Relaxed structures: Ge4SeTe3

Shear strain was applied to Ge4SeTe3 between [010] and [001]. The strain is the decrease of the right angle between them, in hundredths of a radian. Indices refer to the conventional cell of the ordered crystal (Cm). On the hexagonal axes of the simpler crystal in which Se and Te aren't told apart, [010] is of the type <11-20>. Only the atoms relaxed in the strained cells.

Ge4SeTe3 (Cm), relaxed in LDA (VASP):
{"group": "Cm", "cell": {"a": 11.671, "b": 8.164, "c": 4.157, "beta": 91.28}, "sites": [["Ge", "2a", 0, 0, 0.0093], ["Ge", "2a", 0.0109, 0.5, 0.012], ["Ge", "4b", 0.2462, 0.261, 0.4859], ["Se", "2a", 0.2371, 0.5, 0.0513], ["Te", "2a", 0.2401, 0, 0.0393], ["Te", "4b", 0.4888, 0.2499, 0.5421]]}

Ge4SeTe3 (Cm), +1.8% shear strain between [010] and [001], relaxed in HSE06 (VASP):
8
Lattice="-4.1119 -0.3187 5.9671 4.1092 -0.2422 5.9655 0.0377 4.3326 -0.0912" pbc="T T T"
Ge 0.024 4.283 -0.047
Te 0.014 0.105 2.818
Te -2.017 2.093 5.773
Te 2.09 2.131 5.772
Ge 0.025 4.028 6.021
Se 0.019 -0.091 8.721
Ge -1.976 1.623 8.896
Ge 1.968 1.666 8.895

Ge4SeTe3 (Cm), +1.8% shear strain between [010] and [001], relaxed in PBEsol (GPAW):
8
Lattice="-4.0949 -0.1807 5.8562 4.0922 -0.107 5.8562 0.0376 4.175 0.0022" pbc="T T T"
Te 0.022 0.099 2.813
Te -2.001 2.106 5.727
Te 2.091 2.143 5.727
Ge 4.078 -0.074 5.862
Ge -0.014 -0.101 5.983
Se 0.031 0.008 8.631
Ge -1.981 1.793 8.737
Ge 1.937 1.832 8.737

Ge4SeTe3 (Cm), +1.8% shear strain between [010] and [001], relaxed in r2SCAN (VASP):
8
Lattice="-4.1179 -0.3552 5.9995 4.1152 -0.278 5.9975 0.0378 4.3709 -0.1161" pbc="T T T"
Ge 0.024 4.309 -0.062
Te 0.013 0.097 2.826
Te -2.023 2.086 5.782
Te 2.092 2.124 5.781
Ge 0.024 4.021 6.034
Se 0.016 -0.124 8.755
Ge -1.976 1.579 8.942
Ge 1.977 1.62 8.941

Ge4SeTe3 (Cm), +3.6% shear strain between [010] and [001], relaxed in HSE06 (VASP):
8
Lattice="-4.1132 -0.3569 5.9679 4.1079 -0.204 5.9647 0.0755 4.3326 -0.0912" pbc="T T T"
Ge 0.049 4.282 -0.046
Te 0.027 0.107 2.82
Te -1.98 2.078 5.774
Te 2.127 2.153 5.772
Ge 0.049 4.026 6.021
Se 0.036 -0.092 8.723
Ge -1.978 1.599 8.894
Ge 1.963 1.686 8.892

Ge4SeTe3 (Cm), +3.6% shear strain between [010] and [001], relaxed in PBEsol (GPAW):
8
Lattice="-4.0962 -0.2175 5.8562 4.0909 -0.0701 5.8562 0.0751 4.175 0.0022" pbc="T T T"
Te 0.044 0.104 2.818
Te -1.956 2.089 5.733
Te 2.135 2.162 5.733
Ge 4.06 -0.044 5.86
Ge -0.032 -0.109 5.979
Se 0.061 0.008 8.637
Ge -1.997 1.777 8.73
Ge 1.918 1.857 8.728

Ge4SeTe3 (Cm), +3.6% shear strain between [010] and [001], relaxed in r2SCAN (VASP):
8
Lattice="-4.1192 -0.3938 6.0006 4.1139 -0.2395 5.9965 0.0756 4.3709 -0.1161" pbc="T T T"
Ge 0.047 4.307 -0.061
Te 0.029 0.1 2.828
Te -1.983 2.069 5.785
Te 2.131 2.145 5.782
Ge 0.047 4.019 6.033
Se 0.036 -0.126 8.756
Ge -1.981 1.558 8.939
Ge 1.968 1.639 8.937

Ge4SeTe3 (Cm), +5.4% shear strain between [010] and [001], relaxed in HSE06 (VASP):
8
Lattice="-4.1145 -0.3952 5.9687 4.1066 -0.1658 5.9639 0.1132 4.3326 -0.0912" pbc="T T T"
Te 0.039 0.109 2.823
Te -1.948 2.06 5.776
Te 2.16 2.174 5.773
Ge 4.182 4.113 5.917
Ge 0.076 4.024 6.019
Se 0.052 -0.091 8.725
Ge -1.975 1.578 8.892
Ge 1.962 1.706 8.889

Ge4SeTe3 (Cm), +5.4% shear strain between [010] and [001], relaxed in PBEsol (GPAW):
8
Lattice="-4.0975 -0.2543 5.8561 4.0896 -0.0333 5.8563 0.1127 4.175 0.0022" pbc="T T T"
Te 0.061 0.11 2.824
Te -1.919 2.074 5.739
Te 2.173 2.184 5.739
Ge 4.044 -0.015 5.857
Ge -0.048 -0.118 5.973
Se 0.082 0.01 8.643
Ge -2.001 1.758 8.723
Ge 1.91 1.878 8.721

Ge4SeTe3 (Cm), +5.4% shear strain between [010] and [001], relaxed in r2SCAN (VASP):
8
Lattice="-4.1205 -0.4323 6.0016 4.1126 -0.2009 5.9954 0.1134 4.3709 -0.1161" pbc="T T T"
Te 0.043 0.103 2.83
Te -1.946 2.052 5.788
Te 2.168 2.165 5.785
Ge 4.183 4.102 5.933
Ge 0.071 4.015 6.031
Se 0.054 -0.125 8.759
Ge -1.983 1.538 8.937
Ge 1.964 1.661 8.933

Ge4SeTe3 (Cm), +5.4% shear strain between [010] and [001], relaxed in LDA (VASP):
8
Lattice="-4.0857 -0.2481 5.8329 4.0777 -0.028 5.8333 0.1124 4.1571 0.006" pbc="T T T"
Te 0.062 0.109 2.815
Te -1.913 2.068 5.72
Te 2.167 2.178 5.72
Ge 4.033 -0.006 5.824
Ge -0.047 -0.109 5.946
Se 0.082 0.011 8.615
Ge -1.995 1.761 8.692
Ge 1.901 1.881 8.69
